Magnetic moments of Rb4MgNi3F12 (Cmmm)

The starting structure is that of K4MgCu3F12 (Cmmm), with Cu replaced by Ni, and K replaced by Rb.

Method
VASP relaxed the atoms and the lattice in PBE+U, with PBE PAW potentials (F, Mg, Ni_pv, Rb_sv), a 520 eV cutoff, Gaussian smearing of 0.05 eV, U = 6.2 eV on Ni d and 3×3×6 k-points along the computed cell's own vectors. r2SCAN was run once at that geometry, with no U, from the same starting spins. The spins are collinear and spin–orbit coupling is left out, so no moment has an orbital part. An atom's moment is the part within a sphere round it, so the atoms' moments needn't add up to the cell's. In a test, such moments on V to Ni lay typically 0.2 to 0.4 μB from measured ordered moments. In a test, a search of spin orders like the one below ended with antiparallel spins for three in four known antiferromagnets, and with parallel ones for seven in eight ferromagnets.

Computing times, on virtual CPUs of a shared server
Method | k-points | Work | Runs | Total CPU time
PBE+U (VASP) | 3×3×6 | 1 cell of 20 atoms, relaxed | 6 | 2.3 h
r2SCAN (VASP) | 3×3×6 | 1 cell of 20 atoms, fixed geometry | 1 | 62 min
A total includes any relaxation, mostly from another method's geometry, and further runs for band edges, spin states, other properties or references, whose cells and meshes can differ.

The PBE+U formation energy is against the pure elements, each relaxed by the same method but with no U on Ni. It includes the fitted corrections of Wang et al. (2021) that the Materials Project uses: −0.462 eV for each F and −2.541 eV for each Ni. In a test on known compounds, such values lay typically 0.05 eV per atom from measured enthalpies, and over 0.18 in one case of ten. It doesn't show whether the crystal is stable against other compounds.

Structure
The crystal is orthorhombic (Cmmm). Its 20-atom cell in fractional coordinates:
a, b, c = 9.228, 9.228, 4.132 Å; α, β, γ = 90°, 90°, 126.88°
F 0.249 0.249 0
F 0 0.5 0
F 0.751 0.751 0
F 0.5 0 0
F 0.6254 0.3746 0
F 0.3746 0.6254 0
F 0.124 0.876 0
F 0.876 0.124 0
F 0.5 0.5 0.5
F 0.2493 0.7507 0.5
F 0 0 0.5
F 0.7507 0.2493 0.5
Mg 0 0 0
Ni 0.751 0.249 0
Ni 0.5 0.5 0
Ni 0.249 0.751 0
Rb 0.8739 0.6231 0.5
Rb 0.6231 0.8739 0.5
Rb 0.3769 0.1261 0.5
Rb 0.1261 0.3769 0.5

Spin moments in μB, in the same order of atoms:
PBE+U: 0.02 0.00 0.02 0.00 0.04 0.00 −0.02 0.02 0.04 −0.04 0.00 0.04 0.00 1.85 1.85 −1.84 0.00 0.00 0.00 0.00
r2SCAN: 0.03 0.00 0.03 0.00 0.06 0.00 −0.03 0.03 0.06 −0.05 0.00 0.06 0.00 1.77 1.78 −1.76 0.00 0.00 0.00 0.00

Results
Net spin moment of the 20-atom cell: PBE+U gives 2.00 μB, r2SCAN gives 2.00 μB
Formation energy: PBE+U gives −2.859 eV/atom
Volume: PBE+U gives 14.07 Å³ per atom

In PBE+U the state given has antiparallel spins that don't cancel, and a gap at the computed k-points. Its spins started with sizes of 3 μB on Ni. The crystal was first relaxed from a start with parallel spins, and two other patterns of signs were then tried at that geometry. The lower lay 14 meV per atom of Ni below the first state, so it was relaxed in its turn and is the one given. The first had parallel spins, with a net moment of 6.00 μB for this cell. An order that wasn't tried may lie lower. The relaxation kept the symmetry of the atoms and their starting spins. Any distortions of under 0.02 Å were then averaged out.